Relaxed structures: Cs5H4Br

One point defect at a time was put into Cs5H4Br: H vacancy (site 1 of 2); H vacancy (site 2 of 2); Cs vacancy (next to 6 H). The perfect cell has 30 atoms. Its lattice was held, and the atoms relaxed.

Cs5H4Br (C2/m), relaxed in r2SCAN:
{"group": "C2/m", "cell": {"a": 15.45, "b": 4.659, "c": 11.519, "beta": 119.2}, "sites": [["Br", "2c", 0, 0, 0.5], ["Cs", "2a", 0, 0, 0], ["Cs", "4i", 0.1128, 0.5, 0.3816], ["Cs", "4i", 0.2077, 0, 0.8194], ["H", "4i", 0.0949, 0.5, 0.9012], ["H", "4i", 0.2013, 0, 0.2875]]}

Cs5H4Br (C2/m), relaxed in PBEsol:
{"group": "C2/m", "cell": {"a": 15.174, "b": 4.567, "c": 11.33, "beta": 119.25}, "sites": [["Br", "2c", 0, 0, 0.5], ["Cs", "2a", 0, 0, 0], ["Cs", "4i", 0.1123, 0.5, 0.3807], ["Cs", "4i", 0.2079, 0, 0.8192], ["H", "4i", 0.095, 0.5, 0.9012], ["H", "4i", 0.2009, 0, 0.2871]]}

A neutral H vacancy (site 1 of 2) in Cs5H4Br (C2/m), 30-atom cell, spin-polarized, relaxed in r2SCAN:
29
Lattice="-7.7248 -6.9888 0 -7.7248 6.9888 0 5.62 0 -10.0555" pbc="T T T"
Cs -2.078 -2.361 -10.022
Cs -2.078 2.361 -10.022
H -4.118 -4.675 -9.088
H -4.077 0 -9.084
H -4.118 4.675 -9.088
Cs -6.237 -2.44 -8.302
Cs -6.237 2.44 -8.302
Cs 1.429 0 -8.218
H -0.597 -2.32 -7.148
H -0.597 2.32 -7.148
Cs -2.559 -4.587 -6.151
Cs -2.524 0 -6.236
Cs -2.559 4.587 -6.151
Br -4.974 -2.281 -5.028
Br -12.64 0 -4.995
Br -4.974 2.281 -5.028
Cs -7.34 -4.648 -3.877
Cs -7.34 4.648 -3.877
Cs -7.294 0 -3.596
H -1.538 0 -2.993
H -9.236 -2.356 -2.842
H -9.236 2.356 -2.842
Cs -3.504 -2.325 -1.839
Cs -11.247 0 -1.778
Cs -3.504 2.325 -1.839
H -5.695 -4.628 -1.042
H -5.695 4.628 -1.042
H -5.663 0 -0.92
Cs -0.065 0 -0.194

A neutral H vacancy (site 1 of 2) in Cs5H4Br (C2/m), 30-atom cell, spin-polarized, relaxed in PBEsol:
29
Lattice="-7.587 -6.8509 0.0061 -7.587 6.8509 0.0061 5.5277 0 -9.89" pbc="T T T"
Cs -2.034 -2.319 -9.848
Cs -2.034 2.319 -9.848
H -4.041 -4.581 -8.934
H -3.999 0 -8.928
H -4.041 4.581 -8.934
Cs -6.116 -2.404 -8.163
Cs -6.116 2.404 -8.163
Cs 1.411 0 -8.081
H -0.582 -2.273 -7.03
H -0.582 2.273 -7.03
Cs -2.475 0 -6.14
Cs -2.51 -4.486 -6.041
Cs -2.51 4.486 -6.041
Br -4.895 -2.226 -4.945
Br -12.4 0 -4.903
Br -4.895 2.226 -4.945
Cs -7.199 -4.56 -3.795
Cs -7.199 4.56 -3.795
Cs -7.162 0 -3.501
H -1.506 0 -2.94
H -9.067 -2.313 -2.784
H -9.067 2.313 -2.784
Cs -3.437 -2.277 -1.813
Cs -3.437 2.277 -1.813
Cs -11.044 0 -1.737
H -5.589 -4.536 -1.022
H -5.589 4.536 -1.022
H -5.561 0 -0.896
Cs -0.071 0 -0.195

A neutral H vacancy (site 2 of 2) in Cs5H4Br (C2/m), 30-atom cell, spin-polarized, relaxed in r2SCAN:
29
Lattice="-7.7248 -6.9888 0 -7.7248 6.9888 0 5.62 0 -10.0555" pbc="T T T"
Cs -9.814 0 -10.032
H -4.128 -4.682 -9.066
H -4.128 4.682 -9.066
Cs 1.346 0 -8.296
Cs -6.411 -2.422 -8.174
Cs -6.411 2.422 -8.174
H -0.615 -2.325 -7.138
H -8.366 0 -7.144
H -0.615 2.325 -7.138
Cs -2.54 -4.647 -6.235
Cs -2.54 4.647 -6.235
Cs -2.401 0 -6.001
Br 2.752 0 -5.114
Br -4.913 -2.319 -4.999
Br -4.913 2.319 -4.999
Cs -7.312 -4.649 -3.832
Cs -7.34 0 -3.834
Cs -7.312 4.649 -3.832
H -9.224 -2.353 -2.933
H -1.457 0 -2.851
H -9.224 2.353 -2.933
Cs -11.284 0 -1.941
Cs -3.476 -2.347 -1.803
Cs -3.476 2.347 -1.803
H -5.682 -4.676 -1.011
H -5.682 0 -1.037
H -5.682 4.676 -1.011
Cs -7.641 -2.426 -0.054
Cs -7.641 2.426 -0.054

A neutral H vacancy (site 2 of 2) in Cs5H4Br (C2/m), 30-atom cell, spin-polarized, relaxed in PBEsol:
29
Lattice="-7.587 -6.8509 0.0061 -7.587 6.8509 0.0061 5.5277 0 -9.89" pbc="T T T"
Cs -9.634 0 -9.858
H -4.052 -4.59 -8.911
H -4.052 4.59 -8.911
Cs 1.322 0 -8.157
Cs -6.303 -2.383 -8.029
Cs -6.303 2.383 -8.029
H -0.6 -2.279 -7.02
H -8.215 0 -7.029
H -0.6 2.279 -7.02
Cs -2.493 -4.555 -6.141
Cs -2.493 4.555 -6.141
Cs -2.336 0 -5.877
Br 2.705 0 -5.032
Br -4.819 -2.267 -4.92
Br -4.819 2.267 -4.92
Cs -7.17 -4.552 -3.748
Cs -7.202 0 -3.749
Cs -7.17 4.552 -3.748
H -9.055 -2.305 -2.867
H -9.055 2.305 -2.867
H -1.421 0 -2.805
Cs -11.084 0 -1.907
Cs -3.41 -2.3 -1.774
Cs -3.41 2.3 -1.774
H -5.579 -4.581 -0.991
H -5.579 0 -1.016
H -5.579 4.581 -0.991
Cs -7.502 -2.384 -0.042
Cs -7.502 2.384 -0.042

A neutral Cs vacancy (next to 6 H) in Cs5H4Br (C2/m), 30-atom cell, spin-polarized, relaxed in r2SCAN:
{"group": "C2/m", "cell": {"a": 15.45, "b": 13.978, "c": 11.519, "beta": 119.2}, "sites": [["Br", "2c", 0, 0, 0.5], ["Br", "4h", 0, 0.3313, 0.5], ["Cs", "4g", 0, 0.3295, 0], ["Cs", "4i", 0.107, 0.5, 0.3746], ["Cs", "4i", 0.2046, 0, 0.8203], ["Cs", "8j", 0.1084, 0.1654, 0.3753], ["Cs", "8j", 0.214, 0.3388, 0.8168], ["H", "4i", 0.0964, 0.5, 0.9058], ["H", "4i", 0.2246, 0, 0.3257], ["H", "8j", 0.1042, 0.1852, 0.8908], ["H", "8j", 0.1999, 0.3327, 0.285]]}

A neutral Cs vacancy (next to 6 H) in Cs5H4Br (C2/m), 30-atom cell, spin-polarized, relaxed in PBEsol:
{"group": "C2/m", "cell": {"a": 15.174, "b": 13.702, "c": 11.33, "beta": 119.25}, "sites": [["Br", "2c", 0, 0, 0.5], ["Br", "4h", 0, 0.3305, 0.5], ["Cs", "4g", 0, 0.3296, 0], ["Cs", "4i", 0.1073, 0.5, 0.3757], ["Cs", "4i", 0.2052, 0, 0.8201], ["Cs", "8j", 0.1066, 0.1651, 0.372], ["Cs", "8j", 0.2141, 0.3385, 0.8168], ["H", "4i", 0.0961, 0.5, 0.9054], ["H", "4i", 0.2254, 0, 0.3268], ["H", "8j", 0.1047, 0.1857, 0.8908], ["H", "8j", 0.1986, 0.3326, 0.283]]}
